Relaxed structures from a DFT study of Li on Zr's site in ZrO2 (Pca21)

They can include metastable forms and reference structures, such as a clean host or a free molecule. Learned potentials proposed many of the starting structures, and made any amorphous part.

A periodic cell (LiO128Zr63, atomic moments summing to 0.9 μB), relaxed in r2SCAN:
192
Lattice="0 10.1442 10.1948 0 10.1442 -10.1948 -10.5722 10.1442 0" pbc="T T T"
O -1.296 10.3 -8.886
O -3.904 15.078 -8.878
O -6.507 15.406 -8.914
O -9.131 20.054 -8.871
O -1.906 13.038 -8.412
O -7.199 18.087 -8.379
Zr -0.161 9.003 -7.691
Zr -2.767 11.3 -7.694
Zr -8.091 16.417 -7.656
Zr -5.463 14.039 -7.638
O -1.411 10.353 -6.355
O -4.082 15.045 -6.358
O -6.718 15.401 -6.362
O -9.348 20.097 -6.345
O -0.709 7.972 -5.825
O -3.348 12.345 -5.843
O -5.992 13.025 -5.829
O -0.712 13.061 -5.761
O -8.623 17.41 -5.811
O -3.356 17.421 -5.81
O -5.996 18.11 -5.821
O -8.59 22.456 -5.716
Zr -2.466 8.964 -5.107
Zr -5.09 11.333 -5.128
Zr -7.761 14.017 -5.113
Zr -2.497 14.037 -5.088
Zr -10.403 16.437 -5.137
Zr -5.132 16.415 -5.093
Zr -7.767 19.132 -5.113
Zr -10.4 21.485 -5.105
O -6.506 10.331 -3.851
O -1.197 5.298 -3.818
O -3.861 9.963 -3.833
O -1.217 10.332 -3.817
O -9.134 15.045 -3.841
O -3.868 15.041 -3.809
O -6.507 15.402 -3.816
O -1.218 15.4 -3.805
O -9.15 20.1 -3.812
O -3.853 20.099 -3.832
O -6.498 20.493 -3.826
O -9.142 25.185 -3.802
O -1.939 7.944 -3.273
O -4.58 12.337 -3.288
O -7.222 13.022 -3.273
O -1.952 13.032 -3.254
O -9.854 17.406 -3.279
O -4.586 17.415 -3.263
O -7.217 18.119 -3.268
O -1.919 18.084 -3.314
O -9.879 22.474 -3.24
O -7.215 23.19 -3.243
Zr -0.065 3.923 -2.688
Zr -8.078 11.232 -2.661
Zr -5.438 8.958 -2.569
Zr -0.165 8.959 -2.567
Zr -2.804 11.328 -2.554
Zr -5.458 14.031 -2.561
Zr -8.079 16.436 -2.563
Zr -2.797 16.418 -2.555
Zr -5.44 19.129 -2.555
Zr -8.097 21.482 -2.562
Zr -2.78 6.239 -2.516
Zr -0.167 14.036 -2.542
O -4.062 9.945 -1.278
O -1.429 10.31 -1.273
O -6.685 10.406 -1.293
O -9.321 15.026 -1.287
O -4.075 15.016 -1.259
O -1.435 15.407 -1.262
O -6.674 15.458 -1.271
O -9.366 20.091 -1.274
O -4.095 20.151 -1.282
O -6.726 20.488 -1.281
O -9.365 25.172 -1.261
O -1.387 4.962 -1.245
O -0.742 7.87 -0.773
O -10.312 12.683 -0.807
O -3.328 7.228 -0.701
O -5.992 7.993 -0.75
O -3.395 12.348 -0.737
O -8.976 12.43 -0.72
O -6.126 13.006 -0.74
O -0.729 13.017 -0.724
O -8.635 17.399 -0.721
O -3.346 17.426 -0.74
O -5.988 18.127 -0.716
O -0.689 18.098 -0.719
O -8.63 22.477 -0.716
O -3.223 22.504 -0.73
O -5.962 23.186 -0.723
O -8.62 27.535 -0.693
Zr -5.171 6.308 0.005
Zr -7.812 9.025 -0.021
Zr -2.489 8.96 -0.009
Zr -5.131 11.324 -0.015
Zr -2.486 14.039 -0.002
Zr -7.688 14.174 0.046
Zr -10.41 16.375 0.002
Zr -5.076 16.442 -0.019
Zr -7.767 19.109 -0.018
Zr -2.444 19.156 -0.007
Zr -10.409 21.475 -0.016
Zr -5.119 21.483 -0.013
Zr -7.767 24.187 -0.01
Zr -10.408 26.553 0.013
Zr -2.627 3.94 0.115
Li -10.42 11.16 0.466
O -1.251 5.287 1.277
O -3.869 9.971 1.258
O -6.514 10.344 1.258
O -1.219 10.327 1.255
O -9.157 15.029 1.288
O -3.863 15.033 1.288
O -6.513 15.431 1.267
O -1.214 15.384 1.28
O -9.146 20.102 1.254
O -3.893 20.102 1.262
O -6.5 20.491 1.254
O -9.138 25.161 1.281
O -4.572 7.295 1.822
O -1.939 7.976 1.819
O -4.582 12.343 1.819
O -7.214 13.046 1.788
O -1.934 13.02 1.824
O -9.87 17.406 1.797
O -4.578 17.402 1.827
O -7.231 18.116 1.839
O -1.918 18.06 1.811
O -9.866 22.47 1.82
O -4.528 22.53 1.771
O -7.206 23.17 1.815
O -9.871 27.529 1.852
O -9.852 12.34 2.077
Zr -5.468 8.98 2.539
Zr -0.158 8.967 2.521
Zr -8.134 11.338 2.542
Zr -2.807 11.329 2.533
Zr -0.152 14.034 2.542
Zr -2.791 16.403 2.548
Zr -5.438 19.113 2.521
Zr -8.083 21.469 2.515
Zr -0.164 3.881 2.588
Zr -2.802 6.3 2.579
Zr -5.441 14.031 2.562
Zr -8.105 16.42 2.569
O -4.061 9.969 3.814
O -6.702 10.344 3.82
O -1.409 10.338 3.797
O -6.708 15.413 3.819
O -1.424 15.401 3.831
O -9.336 20.095 3.779
O -4.043 20.099 3.804
O -6.686 20.481 3.799
O -9.356 25.176 3.826
O -1.446 5.273 3.85
O -9.355 15.046 3.852
O -4.063 15.02 3.851
O -0.704 7.951 4.336
O -8.622 22.476 4.331
O -3.33 12.338 4.374
O -5.979 13.04 4.375
O -0.695 13.043 4.382
O -8.643 17.413 4.366
O -3.343 17.407 4.377
O -5.974 18.097 4.366
Zr -7.742 19.097 5.048
Zr -10.401 21.461 5.037
Zr -2.458 8.97 5.092
Zr -5.115 11.332 5.087
Zr -7.762 14.044 5.114
Zr -2.468 14.031 5.105
Zr -10.424 16.416 5.128
Zr -5.105 16.402 5.102
O -1.191 10.343 6.336
O -9.139 20.101 6.285
O -3.824 15.034 6.406
O -6.484 15.411 6.377
O -9.793 22.488 6.833
O -4.554 12.357 6.911
O -1.841 13.021 6.947
O -9.861 17.425 6.936
O -4.545 17.397 6.944
O -7.203 18.105 6.897
Zr -2.77 11.318 7.622
Zr -5.44 14.041 7.644
Zr -0.14 9.024 7.698
Zr -8.103 16.426 7.656
O -1.495 10.251 8.835
O -9.2 20.06 8.818
O -6.723 15.416 8.928
O -4.104 15.06 8.957

A periodic cell (LiO128Zr63, charge +2, atomic moments summing to 0.9 μB), relaxed in r2SCAN:
192
Lattice="0 10.1442 10.1948 0 10.1442 -10.1948 -10.5722 10.1442 0" pbc="T T T"
O -1.286 10.313 -8.881
O -3.893 15.065 -8.893
O -6.508 15.408 -8.914
O -9.119 20.093 -8.865
O -7.211 18.103 -8.365
O -1.924 13.087 -8.323
Zr -0.163 8.997 -7.678
Zr -2.775 11.311 -7.681
Zr -8.092 16.416 -7.652
Zr -5.465 14.039 -7.636
O -1.411 10.354 -6.351
O -4.084 15.044 -6.356
O -6.72 15.408 -6.358
O -9.349 20.131 -6.357
O -8.73 22.563 -5.999
O -0.735 13.038 -5.851
O -0.703 7.974 -5.818
O -3.355 12.336 -5.826
O -5.997 13.025 -5.823
O -8.634 17.407 -5.801
O -3.368 17.428 -5.811
O -5.997 18.105 -5.813
Zr -2.473 8.957 -5.104
Zr -5.092 11.331 -5.129
Zr -7.763 14.022 -5.108
Zr -2.515 14.023 -5.078
Zr -10.416 16.427 -5.123
Zr -5.136 16.406 -5.086
Zr -7.77 19.098 -5.089
Zr -10.424 21.48 -5.098
O -6.496 10.313 -3.857
O -1.201 5.279 -3.808
O -3.861 9.955 -3.824
O -1.219 10.329 -3.811
O -9.15 15.031 -3.823
O -3.873 15.03 -3.806
O -6.514 15.388 -3.808
O -1.221 15.386 -3.804
O -9.148 20.115 -3.822
O -3.85 20.096 -3.816
O -6.495 20.472 -3.823
O -9.136 25.196 -3.792
O -1.937 7.938 -3.269
O -4.586 12.332 -3.28
O -7.236 13.011 -3.261
O -1.933 13.014 -3.279
O -9.853 17.395 -3.256
O -4.582 17.407 -3.256
O -7.219 18.1 -3.262
O -1.897 18.076 -3.309
O -9.844 22.51 -3.319
O -7.211 23.151 -3.313
Zr -0.088 3.914 -2.652
Zr -8.036 11.197 -2.695
Zr -5.429 8.939 -2.557
Zr -0.173 8.955 -2.559
Zr -2.809 11.324 -2.552
Zr -5.466 14.02 -2.553
Zr -8.077 16.414 -2.564
Zr -2.797 16.409 -2.559
Zr -8.09 21.474 -2.55
Zr -2.782 6.235 -2.515
Zr -0.157 14.04 -2.536
Zr -5.437 19.119 -2.544
O -4.066 9.949 -1.27
O -1.433 10.315 -1.267
O -6.692 10.375 -1.291
O -4.072 15.009 -1.256
O -1.43 15.417 -1.259
O -6.646 15.475 -1.264
O -9.368 20.085 -1.273
O -4.096 20.147 -1.271
O -1.494 20.386 -1.329
O -6.73 20.479 -1.277
O -9.361 25.184 -1.253
O -1.374 5.041 -1.232
O -9.282 14.918 -1.247
O -6.217 12.978 -0.754
O -3.334 7.232 -0.703
O -0.733 7.891 -0.749
O -5.996 7.979 -0.739
O -3.421 12.364 -0.74
O -0.739 13.012 -0.738
O -8.631 17.357 -0.709
O -3.341 17.418 -0.741
O -5.989 18.13 -0.701
O -0.67 18.135 -0.688
O -8.651 22.489 -0.741
O -3.237 22.495 -0.707
O -5.986 23.172 -0.742
O -8.628 27.568 -0.71
O -0.319 2.673 -0.508
Li -0.022 0.555 -0.058
Zr -5.164 6.278 -0.012
Zr -7.804 9.009 -0.011
Zr -2.494 8.963 -0.001
Zr -5.129 11.328 -0.02
Zr -2.484 14.046 0.004
Zr -10.399 16.395 0.001
Zr -5.066 16.446 -0.015
Zr -7.772 19.109 -0.011
Zr -2.479 19.133 0.009
Zr -10.413 21.474 -0.007
Zr -5.129 21.484 -0.001
Zr -7.776 24.187 0
Zr -10.411 26.559 0.017
Zr -2.585 3.915 0.115
Zr -7.664 14.236 0.08
O -9.708 12.646 0.184
O -1.256 5.324 1.306
O -3.874 9.975 1.265
O -6.494 10.331 1.268
O -1.226 10.341 1.266
O -9.18 15.046 1.344
O -3.871 15.033 1.292
O -6.516 15.435 1.286
O -1.22 15.398 1.287
O -9.15 20.111 1.261
O -3.893 20.106 1.269
O -6.511 20.489 1.257
O -9.146 25.175 1.287
O -9.91 12.412 1.539
O -7.271 13.004 1.75
O -4.584 7.279 1.817
O -1.955 7.994 1.838
O -4.603 12.349 1.811
O -1.942 13.027 1.832
O -9.88 17.425 1.802
O -4.573 17.411 1.823
O -7.235 18.122 1.841
O -1.926 18.077 1.828
O -9.866 22.484 1.824
O -4.541 22.52 1.788
O -7.215 23.171 1.819
O -9.865 27.549 1.847
Zr -5.448 8.956 2.547
Zr -0.166 8.987 2.532
Zr -2.813 11.334 2.539
Zr -5.437 19.119 2.524
Zr -8.092 21.473 2.53
Zr -2.841 6.321 2.571
Zr -8.029 11.256 2.552
Zr -5.452 14.021 2.577
Zr -0.16 14.04 2.551
Zr -2.804 16.402 2.559
Zr -8.118 16.457 2.598
Zr -0.246 4.055 2.657
O -4.071 9.975 3.826
O -6.713 10.326 3.826
O -1.417 10.359 3.82
O -4.091 15.016 3.848
O -6.748 15.385 3.828
O -1.437 15.398 3.842
O -9.347 20.111 3.795
O -4.043 20.097 3.808
O -6.686 20.482 3.802
O -9.36 25.178 3.833
O -1.457 5.295 3.856
O -9.405 15.105 3.887
O -0.71 7.973 4.349
O -6.035 12.995 4.344
O -3.351 12.349 4.375
O -0.691 13.046 4.414
O -8.654 17.43 4.383
O -3.349 17.398 4.386
O -5.986 18.081 4.352
O -8.628 22.466 4.381
Zr -7.735 19.098 5.043
Zr -2.465 8.974 5.099
Zr -5.109 11.334 5.112
Zr -7.798 14.036 5.1
Zr -2.476 14.031 5.114
Zr -5.116 16.399 5.11
Zr -10.408 21.468 5.073
Zr -10.435 16.468 5.181
O -9.143 20.074 6.302
O -1.196 10.342 6.363
O -3.832 15.027 6.403
O -6.494 15.397 6.373
O -4.55 12.353 6.915
O -4.553 17.384 6.946
O -7.202 18.104 6.898
O -1.853 13.02 6.978
O -9.858 17.429 6.966
O -9.797 22.461 6.979
Zr -2.78 11.311 7.643
Zr -5.447 14.037 7.64
Zr -0.138 9.02 7.696
Zr -8.086 16.421 7.66
O -4.087 15.036 8.948
O -6.719 15.406 8.927
O -9.235 20.19 8.864

A periodic cell (LiO64Zr31, charge +2, net moment 1 μB), relaxed in HSE06:
96
Lattice="10.5722 0 0 5.2861 -10.1442 0 5.2861 0 -10.1948" pbc="T T T"
Zr 13.37 -1.17 -10.185
Zr 18.538 -6.219 -10.068
Zr 13.504 -6.049 -10.104
O 11.413 -7.653 -9.979
O 14.671 -9.963 -8.951
O 11.969 -0.159 -8.955
O 19.849 -10.001 -8.904
O 11.985 -5.237 -8.858
O 17.261 -5.205 -8.881
O 14.652 -4.889 -8.902
O 9.322 -4.825 -8.905
O 6.754 -0.174 -8.89
O 11.227 -7.85 -8.675
O 16.598 -7.886 -8.452
O 13.895 -7.311 -8.464
O 11.286 -2.862 -8.432
O 6.005 -2.836 -8.385
O 8.647 -2.162 -8.369
O 13.925 -2.238 -8.393
O 8.647 -7.212 -8.348
Zr 13.13 -9.046 -7.65
Zr 18.374 -8.979 -7.699
Zr 10.426 -1.196 -7.674
Zr 5.114 -1.122 -7.7
Zr 15.689 -6.283 -7.585
Zr 7.735 -3.796 -7.63
Zr 13.029 -3.841 -7.589
Zr 10.309 -6.071 -7.536
O 14.449 -9.969 -6.391
O 9.168 -9.939 -6.373
O 6.445 -5.234 -6.353
O 14.361 -4.939 -6.356
O 11.804 -0.161 -6.426
O 6.507 -0.145 -6.379
O 11.714 -5.188 -6.29
O 9.088 -4.879 -6.348
O 12.444 -7.881 -5.99
O 7.198 -7.941 -5.851
O 9.84 -7.274 -5.881
O 4.569 -2.213 -5.889
O 9.87 -2.2 -5.854
O 15.117 -7.305 -5.839
O 7.207 -2.857 -5.818
O 12.478 -2.845 -5.836
Zr 13.423 -1.208 -5.157
Zr 16.048 -8.978 -5.121
Zr 10.764 -8.944 -5.119
Zr 8.086 -6.305 -5.08
Zr 13.345 -6.276 -5.069
Zr 5.438 -3.861 -5.109
Zr 8.121 -1.194 -5.091
Zr 10.731 -3.82 -4.995
O 14.686 -9.976 -3.851
O 12.026 -0.208 -3.915
O 9.386 -10.003 -3.848
O 6.728 -5.258 -3.817
O 12.051 -5.236 -3.765
O 9.381 -4.944 -3.802
O 14.679 -4.894 -3.82
O 6.742 -0.178 -3.836
O 11.34 -7.904 -3.354
O 8.67 -7.329 -3.305
O 14.025 -7.304 -3.265
O 6.033 -2.886 -3.287
O 8.707 -2.25 -3.337
O 3.383 -2.229 -3.32
O 6.093 -7.965 -3.245
O 11.327 -2.874 -3.217
Zr 7.835 -9.119 -2.702
Zr 5.208 -6.233 -2.663
Zr 13.078 -8.99 -2.559
Zr 7.799 -3.871 -2.564
Zr 10.417 -6.274 -2.546
Zr 13.09 -3.896 -2.504
Zr 5.14 -1.223 -2.545
Zr 10.441 -1.129 -2.512
O 14.338 -10.068 -1.356
O 1.339 -0.136 -1.359
O 9.151 -9.946 -1.287
O 9.206 -4.811 -1.255
O 6.459 -0.16 -1.283
O 6.578 -5.381 -1.246
O 11.769 -5.262 -1.226
O 3.912 -5.144 -1.243
O 12.548 -7.91 -0.755
O 9.67 -7.312 -0.786
O 7.223 -2.911 -0.76
O 4.552 -2.267 -0.786
O 1.978 -2.903 -0.706
O 9.916 -2.131 -0.701
O 5.021 -7.515 -0.472
Li 5.259 -9.672 -0.073
Zr 10.739 -8.954 -0.02
Zr 5.472 -3.897 -0.009
Zr 10.767 -3.816 -0.002
Zr 2.775 -1.134 -0.009

A periodic cell (LiO64Zr31, charge +1), relaxed in HSE06:
96
Lattice="10.5722 0 0 5.2861 -10.1442 0 5.2861 0 -10.1948" pbc="T T T"
Zr 13.373 -1.167 -10.187
Zr 18.613 -6.237 -10.083
Zr 13.461 -6.078 -10.094
O 11.541 -7.607 -9.988
O 14.644 -9.951 -8.957
O 11.962 -0.161 -8.96
O 19.841 -10.002 -8.913
O 12.011 -5.183 -8.859
O 17.299 -5.225 -8.894
O 14.663 -4.903 -8.904
O 9.356 -4.835 -8.897
O 6.748 -0.197 -8.886
O 11.295 -7.795 -8.599
O 16.587 -7.907 -8.435
O 13.918 -7.3 -8.436
O 6.006 -2.855 -8.387
O 11.292 -2.84 -8.423
O 8.646 -2.173 -8.378
O 13.935 -2.233 -8.395
O 8.639 -7.216 -8.333
Zr 13.086 -9.023 -7.668
Zr 18.373 -8.981 -7.702
Zr 10.411 -1.184 -7.681
Zr 5.121 -1.119 -7.719
Zr 15.696 -6.287 -7.598
Zr 10.349 -6.112 -7.574
Zr 7.749 -3.815 -7.625
Zr 13.043 -3.837 -7.588
O 14.436 -9.962 -6.399
O 9.168 -9.947 -6.38
O 6.454 -5.24 -6.353
O 14.375 -4.932 -6.351
O 11.802 -0.169 -6.432
O 6.496 -0.142 -6.382
O 11.728 -5.201 -6.302
O 9.096 -4.882 -6.34
O 12.461 -7.894 -5.945
O 9.857 -7.277 -5.872
O 4.565 -2.221 -5.887
O 9.868 -2.199 -5.86
O 7.209 -7.947 -5.846
O 15.131 -7.296 -5.828
O 7.204 -2.859 -5.82
O 12.479 -2.854 -5.828
Zr 13.425 -1.21 -5.156
Zr 16.049 -8.981 -5.131
Zr 10.762 -8.945 -5.11
Zr 8.09 -6.301 -5.087
Zr 13.364 -6.269 -5.062
Zr 5.437 -3.872 -5.101
Zr 8.118 -1.192 -5.098
Zr 10.722 -3.836 -5.012
O 14.686 -9.976 -3.855
O 12.023 -0.216 -3.919
O 9.381 -10.002 -3.846
O 6.732 -5.267 -3.805
O 12.048 -5.243 -3.777
O 9.382 -4.946 -3.797
O 14.687 -4.912 -3.81
O 6.744 -0.181 -3.834
O 6.085 -7.969 -3.257
O 11.326 -7.916 -3.327
O 8.663 -7.327 -3.297
O 6.025 -2.886 -3.289
O 3.381 -2.23 -3.32
O 8.695 -2.247 -3.344
O 14.013 -7.302 -3.238
O 11.316 -2.881 -3.23
Zr 7.815 -9.119 -2.706
Zr 13.077 -8.99 -2.553
Zr 5.21 -6.26 -2.599
Zr 7.797 -3.871 -2.558
Zr 10.407 -6.276 -2.536
Zr 13.086 -3.902 -2.512
Zr 5.138 -1.222 -2.542
Zr 10.439 -1.141 -2.504
O 14.325 -10.094 -1.366
O 1.326 -0.143 -1.362
O 9.135 -9.942 -1.291
O 6.448 -0.144 -1.287
O 6.574 -5.323 -1.249
O 11.771 -5.272 -1.233
O 3.893 -5.065 -1.248
O 9.187 -4.831 -1.25
O 9.675 -7.317 -0.774
O 7.213 -2.885 -0.769
O 4.557 -2.237 -0.774
O 12.557 -7.915 -0.736
O 1.964 -2.896 -0.72
O 9.9 -2.166 -0.714
O 5.028 -7.428 -0.509
Li 5.229 -9.425 -0.098
Zr 10.732 -8.951 -0.017
Zr 5.47 -3.874 -0.007
Zr 10.769 -3.84 -0.002
Zr 2.756 -1.135 -0.019

A periodic cell (LiO64Zr31, net moment 1 μB), relaxed in HSE06:
96
Lattice="10.5722 0 0 5.2861 -10.1442 0 5.2861 0 -10.1948" pbc="T T T"
Zr 10.721 -3.883 -10.179
Zr 16.015 -3.82 -10.171
Zr 18.501 -6.203 -10.076
Zr 13.448 -6.106 -10.125
Li 10.707 -9.138 -9.687
O 14.629 -9.955 -8.961
O 11.949 -0.169 -8.954
O 19.827 -10.014 -8.89
O 11.989 -5.242 -8.891
O 17.248 -5.211 -8.862
O 9.326 -4.872 -8.914
O 14.635 -4.893 -8.909
O 6.724 -0.219 -8.875
O 16.601 -7.891 -8.444
O 8.677 -7.274 -8.443
O 13.935 -7.269 -8.41
O 5.989 -2.86 -8.36
O 11.271 -2.869 -8.404
O 8.641 -2.188 -8.378
O 13.925 -2.246 -8.39
O 11.302 -7.926 -8.097
Zr 18.358 -8.989 -7.703
Zr 10.38 -1.176 -7.678
Zr 5.109 -1.135 -7.687
Zr 12.994 -8.951 -7.648
Zr 10.391 -6.258 -7.593
Zr 15.678 -6.274 -7.601
Zr 13.021 -3.86 -7.607
Zr 7.77 -3.833 -7.608
O 14.438 -9.963 -6.401
O 9.147 -9.946 -6.361
O 14.39 -4.903 -6.361
O 6.494 -0.178 -6.351
O 11.794 -0.181 -6.432
O 6.463 -5.231 -6.349
O 11.751 -5.245 -6.309
O 9.099 -4.897 -6.336
O 7.21 -7.932 -5.896
O 4.553 -2.197 -5.859
O 9.853 -2.21 -5.856
O 9.842 -7.255 -5.772
O 15.144 -7.259 -5.823
O 7.204 -2.854 -5.817
O 12.474 -2.87 -5.828
O 12.55 -7.975 -5.707
Zr 16.028 -8.975 -5.155
Zr 10.755 -8.949 -5.103
Zr 8.081 -6.287 -5.084
Zr 13.367 -6.255 -5.052
Zr 5.438 -3.852 -5.118
Zr 8.108 -1.161 -5.104
Zr 13.39 -1.201 -5.14
Zr 10.712 -3.867 -5.041
O 14.666 -9.959 -3.863
O 11.997 -0.179 -3.919
O 9.345 -9.98 -3.829
O 12.024 -5.25 -3.763
O 6.718 -5.23 -3.819
O 9.362 -4.918 -3.793
O 14.66 -4.864 -3.815
O 6.714 -0.19 -3.816
O 6.06 -7.939 -3.363
O 11.273 -7.94 -3.258
O 8.625 -7.296 -3.26
O 5.997 -2.867 -3.29
O 3.346 -2.212 -3.303
O 8.667 -2.222 -3.329
O 14.013 -7.276 -3.224
O 11.3 -2.879 -3.234
Zr 7.769 -9.079 -2.662
Zr 5.209 -6.213 -2.675
Zr 13.059 -8.971 -2.568
Zr 10.377 -6.272 -2.538
Zr 13.042 -3.879 -2.503
Zr 7.768 -3.836 -2.545
Zr 5.115 -1.199 -2.543
Zr 10.411 -1.123 -2.499
O 14.303 -10.077 -1.379
O 1.357 -0.273 -1.391
O 9.132 -9.917 -1.279
O 6.502 -5.253 -1.265
O 6.435 -0.147 -1.276
O 11.72 -5.253 -1.221
O 3.872 -5.192 -1.245
O 9.14 -4.832 -1.246
O 5.595 -7.654 -0.794
O 7.195 -2.86 -0.75
O 4.524 -2.258 -0.788
O 6.893 -7.854 -0.691
O 12.574 -7.919 -0.74
O 9.736 -7.281 -0.738
O 1.964 -2.94 -0.679
O 9.874 -2.173 -0.722
Zr 10.718 -8.953 -0.012
Zr 2.747 -1.13 -0.018
Zr 8.088 -1.147 -0.002

A periodic cell (LiO64Zr31, charge -1), relaxed in HSE06:
96
Lattice="10.5722 0 0 5.2861 -10.1442 0 5.2861 0 -10.1948" pbc="T T T"
Zr 13.382 -6.155 -10.155
Zr 10.708 -3.867 -10.173
Zr 16 -3.841 -10.166
Zr 18.521 -6.199 -10.078
Li 10.717 -9.146 -9.909
O 14.638 -9.963 -8.96
O 11.956 -0.169 -8.95
O 19.85 -10.002 -8.908
O 11.988 -5.24 -8.891
O 17.254 -5.219 -8.862
O 9.323 -4.863 -8.906
O 14.63 -4.894 -8.898
O 6.73 -0.21 -8.875
O 16.595 -7.892 -8.451
O 8.674 -7.264 -8.436
O 13.921 -7.277 -8.425
O 5.993 -2.855 -8.368
O 11.28 -2.867 -8.392
O 8.642 -2.193 -8.374
O 13.929 -2.235 -8.383
O 11.308 -7.93 -8.053
Zr 18.37 -8.986 -7.719
Zr 10.381 -1.179 -7.676
Zr 5.115 -1.118 -7.697
Zr 12.99 -8.951 -7.648
Zr 10.396 -6.261 -7.601
Zr 15.667 -6.27 -7.614
Zr 13.035 -3.864 -7.609
Zr 7.764 -3.838 -7.601
O 14.437 -9.976 -6.404
O 9.152 -9.943 -6.371
O 11.805 -0.19 -6.428
O 6.449 -5.232 -6.343
O 11.759 -5.245 -6.313
O 9.092 -4.906 -6.335
O 14.39 -4.904 -6.346
O 6.494 -0.183 -6.344
O 7.222 -7.93 -5.934
O 15.133 -7.276 -5.859
O 9.859 -2.213 -5.854
O 9.853 -7.249 -5.759
O 7.211 -2.861 -5.812
O 12.487 -2.869 -5.822
O 4.56 -2.198 -5.85
O 12.559 -7.987 -5.671
Zr 16.039 -8.977 -5.174
Zr 10.752 -8.945 -5.092
Zr 8.074 -6.297 -5.076
Zr 5.432 -3.858 -5.095
Zr 8.106 -1.164 -5.102
Zr 13.402 -1.195 -5.128
Zr 13.387 -6.264 -5.032
Zr 10.722 -3.871 -5.046
O 14.671 -9.952 -3.869
O 11.999 -0.178 -3.899
O 9.35 -9.982 -3.825
O 12.029 -5.256 -3.763
O 6.733 -5.232 -3.796
O 9.371 -4.908 -3.791
O 14.677 -4.886 -3.796
O 6.719 -0.189 -3.811
O 6.081 -7.916 -3.467
O 8.638 -7.294 -3.274
O 5.999 -2.85 -3.292
O 3.348 -2.223 -3.301
O 8.666 -2.218 -3.334
O 11.279 -7.94 -3.242
O 14.023 -7.281 -3.211
O 11.302 -2.887 -3.241
Zr 7.714 -9.04 -2.606
Zr 13.066 -8.968 -2.565
Zr 5.247 -6.269 -2.601
Zr 10.371 -6.274 -2.537
Zr 13.056 -3.898 -2.499
Zr 7.761 -3.833 -2.535
Zr 5.109 -1.182 -2.545
Zr 10.409 -1.135 -2.51
O 14.292 -10.103 -1.394
O 1.324 -0.279 -1.367
O 9.113 -9.924 -1.276
O 6.483 -5.159 -1.265
O 6.42 -0.13 -1.277
O 11.713 -5.257 -1.218
O 3.845 -5.15 -1.237
O 9.111 -4.86 -1.243
O 6.966 -7.743 -0.894
O 5.513 -7.567 -0.851
O 4.52 -2.246 -0.786
O 12.594 -7.921 -0.729
O 9.747 -7.284 -0.742
O 1.955 -2.942 -0.684
O 7.19 -2.825 -0.747
O 9.868 -2.198 -0.729
Zr 10.707 -8.951 -0.013
Zr 2.736 -1.133 -0.014
Zr 8.09 -1.142 -0.001

A periodic cell (LiO64Zr31, charge -2, net moment 1 μB), relaxed in HSE06:
96
Lattice="10.5722 0 0 5.2861 -10.1442 0 5.2861 0 -10.1948" pbc="T T T"
Zr 13.356 -6.296 -10.19
Zr 10.721 -3.866 -10.188
Zr 16.005 -3.884 -10.168
Zr 18.624 -6.228 -10.15
Li 10.755 -8.904 -9.921
O 14.639 -9.972 -8.948
O 19.855 -9.99 -8.914
O 12.014 -5.249 -8.909
O 17.289 -5.248 -8.894
O 9.365 -4.898 -8.929
O 14.665 -4.906 -8.894
O 6.743 -0.237 -8.859
O 11.968 -0.193 -8.948
O 16.585 -7.946 -8.396
O 13.946 -7.291 -8.388
O 5.996 -2.875 -8.367
O 11.292 -2.877 -8.382
O 8.66 -2.219 -8.371
O 13.945 -2.236 -8.395
O 8.631 -7.237 -8.349
O 11.316 -7.915 -8.156
Zr 12.994 -8.966 -7.663
Zr 18.371 -8.982 -7.706
Zr 10.393 -1.183 -7.674
Zr 5.119 -1.118 -7.709
Zr 10.409 -6.267 -7.615
Zr 15.69 -6.275 -7.634
Zr 7.762 -3.867 -7.631
Zr 13.057 -3.887 -7.641
O 14.439 -9.973 -6.399
O 9.153 -9.945 -6.371
O 6.473 -5.237 -6.358
O 14.409 -4.901 -6.359
O 11.806 -0.186 -6.414
O 11.78 -5.248 -6.337
O 9.119 -4.887 -6.349
O 6.491 -0.178 -6.347
O 7.228 -7.938 -5.868
O 15.148 -7.263 -5.827
O 9.873 -7.248 -5.769
O 7.219 -2.863 -5.829
O 12.505 -2.869 -5.824
O 4.567 -2.192 -5.845
O 9.873 -2.198 -5.845
O 12.545 -7.977 -5.722
Zr 10.742 -8.956 -5.083
Zr 16.049 -8.971 -5.144
Zr 8.094 -6.278 -5.082
Zr 13.38 -6.262 -5.072
Zr 5.447 -3.853 -5.109
Zr 10.737 -3.869 -5.069
Zr 8.112 -1.175 -5.106
Zr 13.393 -1.173 -5.106
O 14.662 -9.95 -3.864
O 11.997 -0.146 -3.874
O 9.376 -9.992 -3.829
O 6.74 -5.228 -3.812
O 12.024 -5.246 -3.795
O 9.381 -4.9 -3.809
O 14.671 -4.893 -3.827
O 6.728 -0.194 -3.819
O 6.008 -7.909 -3.357
O 11.283 -7.954 -3.25
O 8.651 -7.281 -3.286
O 5.992 -2.863 -3.289
O 11.289 -2.871 -3.263
O 3.349 -2.212 -3.293
O 8.652 -2.229 -3.334
O 13.953 -7.26 -3.225
Zr 13.065 -8.987 -2.562
Zr 5.151 -6.243 -2.599
Zr 7.699 -8.954 -2.483
Zr 10.39 -6.272 -2.542
Zr 7.77 -3.858 -2.538
Zr 13.038 -3.875 -2.513
Zr 5.11 -1.177 -2.545
Zr 10.424 -1.134 -2.509
O 14.311 -10.111 -1.396
O 1.336 -0.325 -1.357
O 9.155 -9.936 -1.273
O 11.748 -5.255 -1.251
O 6.429 -5.242 -1.259
O 3.83 -4.944 -1.269
O 9.095 -4.915 -1.267
O 6.453 -0.147 -1.283
O 7.233 -7.867 -0.811
O 4.546 -2.206 -0.755
O 12.596 -7.949 -0.719
O 4.575 -7.357 -0.74
O 9.899 -7.261 -0.719
O 1.945 -2.93 -0.683
O 7.196 -2.861 -0.749
O 9.859 -2.237 -0.742
Zr 10.722 -8.968 -0.006
Zr 8.115 -1.154 -0.003
Zr 2.747 -1.141 -0.017
